Relaxed structures: Ti6CN5

In Ti6CN5, one N atom in 20 (site 3 of 3) was replaced by B or P. All runs used one cell of 48 atoms, in which the atoms and the lattice relaxed.

Ti6CN5 (P-3m1), relaxed in r2SCAN:
{"group": "P-3m1", "cell": {"a": 3.004, "c": 14.721}, "sites": [["C", "1a", 0, 0, 0], ["N", "1b", 0, 0, 0.5], ["N", "2d", "1/3", "2/3", 0.1697], ["N", "2d", "1/3", "2/3", 0.6656], ["Ti", "2c", 0, 0, 0.2523], ["Ti", "2d", "1/3", "2/3", "5/12"], ["Ti", "2d", "1/3", "2/3", 0.917]]}

Ti6CN5 (P-3m1), relaxed in PBEsol:
{"group": "P-3m1", "cell": {"a": 2.984, "c": 14.614}, "sites": [["C", "1a", 0, 0, 0], ["N", "1b", 0, 0, 0.5], ["N", "2d", "1/3", "2/3", 0.3344], ["N", "2d", "1/3", "2/3", 0.8306], ["Ti", "2c", 0, 0, 0.2522], ["Ti", "2d", "1/3", "2/3", 0.0835], ["Ti", "2d", "1/3", "2/3", 0.5833]]}

Ti6CN5 (P-3m1), relaxed in HSE06:
{"group": "P-3m1", "cell": {"a": 2.985, "c": 14.64}, "sites": [["C", "1a", 0, 0, 0], ["N", "1b", 0, 0, 0.5], ["N", "2d", "1/3", "2/3", 0.1697], ["N", "2d", "1/3", "2/3", 0.6657], ["Ti", "2c", 0, 0, 0.2528], ["Ti", "2d", "1/3", "2/3", 0.4164], ["Ti", "2d", "1/3", "2/3", 0.9171]]}

Ti6CN5 (P-3m1), relaxed in HISS:
{"group": "P-3m1", "cell": {"a": 2.975, "c": 14.592}, "sites": [["C", "1a", 0, 0, 0], ["N", "1b", 0, 0, 0.5], ["N", "2d", "1/3", "2/3", 0.1697], ["N", "2d", "1/3", "2/3", 0.6658], ["Ti", "2c", 0, 0, 0.2529], ["Ti", "2d", "1/3", "2/3", 0.4164], ["Ti", "2d", "1/3", "2/3", 0.9173]]}

B substituting for N (site 3 of 3) in Ti6CN5 (P-3m1), 1 in 20, relaxed in r2SCAN:
{"group": "P-3m1", "cell": {"a": 6.023, "c": 14.752}, "sites": [["B", "1b", 0, 0, 0.5], ["C", "1a", 0, 0, 0], ["C", "3e", 0, 0.5, 0], ["N", "2d", "1/3", "2/3", 0.3316], ["N", "2d", "1/3", "2/3", 0.8311], ["N", "3f", 0, 0.5, 0.5], ["N", "6i", 0.1666, 0.3331, 0.1693], ["N", "6i", 0.1676, 0.3351, 0.6668], ["Ti", "2c", 0, 0, 0.2516], ["Ti", "2d", "1/3", "2/3", 0.0828], ["Ti", "2d", "1/3", "2/3", 0.5839], ["Ti", "6i", 0.0015, 0.5007, 0.7492], ["Ti", "6i", 0.1667, 0.3334, 0.9173], ["Ti", "6i", 0.167, 0.3339, 0.4165]]}

B substituting for N (site 3 of 3) in Ti6CN5 (P-3m1), 1 in 20, relaxed in PBEsol:
{"group": "P-3m1", "cell": {"a": 5.981, "c": 14.649}, "sites": [["B", "1b", 0, 0, 0.5], ["C", "1a", 0, 0, 0], ["C", "3e", 0, 0.5, 0], ["N", "2d", "1/3", "2/3", 0.3317], ["N", "2d", "1/3", "2/3", 0.8314], ["N", "3f", 0, 0.5, 0.5], ["N", "6i", 0.1665, 0.3331, 0.169], ["N", "6i", 0.1674, 0.3347, 0.6666], ["Ti", "2c", 0, 0, 0.2515], ["Ti", "2d", "1/3", "2/3", 0.0832], ["Ti", "2d", "1/3", "2/3", 0.5838], ["Ti", "6i", 0.0014, 0.5007, 0.7492], ["Ti", "6i", 0.1667, 0.3333, 0.9169], ["Ti", "6i", 0.1679, 0.3358, 0.416]]}

B substituting for N (site 3 of 3) in Ti6CN5 (P-3m1), 1 in 20, relaxed in HSE06:
{"group": "P-3m1", "cell": {"a": 5.988, "c": 14.662}, "sites": [["B", "1b", 0, 0, 0.5], ["C", "1a", 0, 0, 0], ["C", "3e", 0, 0.5, 0], ["N", "2d", "1/3", "2/3", 0.3315], ["N", "2d", "1/3", "2/3", 0.8311], ["N", "3f", 0, 0.5, 0.5], ["N", "6i", 0.1666, 0.3333, 0.1692], ["N", "6i", 0.1676, 0.3352, 0.6668], ["Ti", "2c", 0, 0, 0.2521], ["Ti", "2d", "1/3", "2/3", 0.0829], ["Ti", "2d", "1/3", "2/3", 0.5847], ["Ti", "6i", 0.0021, 0.501, 0.7489], ["Ti", "6i", 0.1667, 0.3334, 0.4165], ["Ti", "6i", 0.1667, 0.3335, 0.9174]]}

B substituting for N (site 3 of 3) in Ti6CN5 (P-3m1), 1 in 20, relaxed in HISS:
{"group": "P-3m1", "cell": {"a": 5.968, "c": 14.612}, "sites": [["B", "1b", 0, 0, 0.5], ["C", "1a", 0, 0, 0], ["C", "3e", 0, 0.5, 0], ["N", "2d", "1/3", "2/3", 0.3314], ["N", "2d", "1/3", "2/3", 0.8309], ["N", "3f", 0, 0.5, 0.5], ["N", "6i", 0.1667, 0.3334, 0.1693], ["N", "6i", 0.1677, 0.3354, 0.6669], ["Ti", "2c", 0, 0, 0.2522], ["Ti", "2d", "1/3", "2/3", 0.0827], ["Ti", "2d", "1/3", "2/3", 0.5851], ["Ti", "6i", 0.0023, 0.5011, 0.7488], ["Ti", "6i", 0.1661, 0.3322, 0.4169], ["Ti", "6i", 0.1667, 0.3334, 0.9177]]}

P substituting for N (site 3 of 3) in Ti6CN5 (P-3m1), 1 in 20, relaxed in r2SCAN:
{"group": "P-3m1", "cell": {"a": 6.053, "c": 14.867}, "sites": [["C", "1a", 0, 0, 0], ["C", "3e", 0, 0.5, 0], ["N", "2d", "1/3", "2/3", 0.3251], ["N", "2d", "1/3", "2/3", 0.8324], ["N", "3f", 0, 0.5, 0.5], ["N", "6i", 0.1659, 0.3319, 0.1675], ["N", "6i", 0.168, 0.336, 0.6691], ["P", "1b", 0, 0, 0.5], ["Ti", "2c", 0, 0, 0.2495], ["Ti", "2d", "1/3", "2/3", 0.0818], ["Ti", "2d", "1/3", "2/3", 0.5836], ["Ti", "6i", 0.001, 0.5005, 0.2491], ["Ti", "6i", 0.1662, 0.3324, 0.9182], ["Ti", "6i", 0.1782, 0.3564, 0.4091]]}

P substituting for N (site 3 of 3) in Ti6CN5 (P-3m1), 1 in 20, relaxed in PBEsol:
{"group": "P-3m1", "cell": {"a": 6.01, "c": 14.76}, "sites": [["C", "1a", 0, 0, 0], ["C", "3e", 0, 0.5, 0], ["N", "2d", "1/3", "2/3", 0.3249], ["N", "2d", "1/3", "2/3", 0.8327], ["N", "3f", 0, 0.5, 0.5], ["N", "6i", 0.166, 0.3319, 0.1671], ["N", "6i", 0.1679, 0.3357, 0.6689], ["P", "1b", 0, 0, 0.5], ["Ti", "2c", 0, 0, 0.2496], ["Ti", "2d", "1/3", "2/3", 0.0823], ["Ti", "2d", "1/3", "2/3", 0.5836], ["Ti", "6i", 0.0008, 0.5004, 0.249], ["Ti", "6i", 0.1662, 0.3324, 0.9178], ["Ti", "6i", 0.1782, 0.3565, 0.4088]]}

P substituting for N (site 3 of 3) in Ti6CN5 (P-3m1), 1 in 20, relaxed in HSE06:
{"group": "P-3m1", "cell": {"a": 6.017, "c": 14.78}, "sites": [["C", "1a", 0, 0, 0], ["C", "3e", 0, 0.5, 0], ["N", "2d", "1/3", "2/3", 0.3246], ["N", "2d", "1/3", "2/3", 0.8325], ["N", "3f", 0, 0.5, 0.5], ["N", "6i", 0.1657, 0.3315, 0.1673], ["N", "6i", 0.168, 0.3359, 0.6692], ["P", "1b", 0, 0, 0.5], ["Ti", "2c", 0, 0, 0.2498], ["Ti", "2d", "1/3", "2/3", 0.0816], ["Ti", "2d", "1/3", "2/3", 0.583], ["Ti", "6i", 0.0036, 0.5018, 0.2496], ["Ti", "6i", 0.1661, 0.3322, 0.9182], ["Ti", "6i", 0.1792, 0.3585, 0.4085]]}

P substituting for N (site 3 of 3) in Ti6CN5 (P-3m1), 1 in 20, relaxed in HISS:
{"group": "P-3m1", "cell": {"a": 5.997, "c": 14.73}, "sites": [["C", "1a", 0, 0, 0], ["C", "3e", 0, 0.5, 0], ["N", "2d", "1/3", "2/3", 0.3244], ["N", "2d", "1/3", "2/3", 0.8325], ["N", "3f", 0, 0.5, 0.5], ["N", "6i", 0.1656, 0.3312, 0.1674], ["N", "6i", 0.168, 0.336, 0.6694], ["P", "1b", 0, 0, 0.5], ["Ti", "2c", 0, 0, 0.2497], ["Ti", "2d", "1/3", "2/3", 0.0813], ["Ti", "2d", "1/3", "2/3", 0.5826], ["Ti", "6i", 0.0042, 0.5021, 0.2498], ["Ti", "6i", 0.1661, 0.3323, 0.9183], ["Ti", "6i", 0.1795, 0.3591, 0.4086]]}
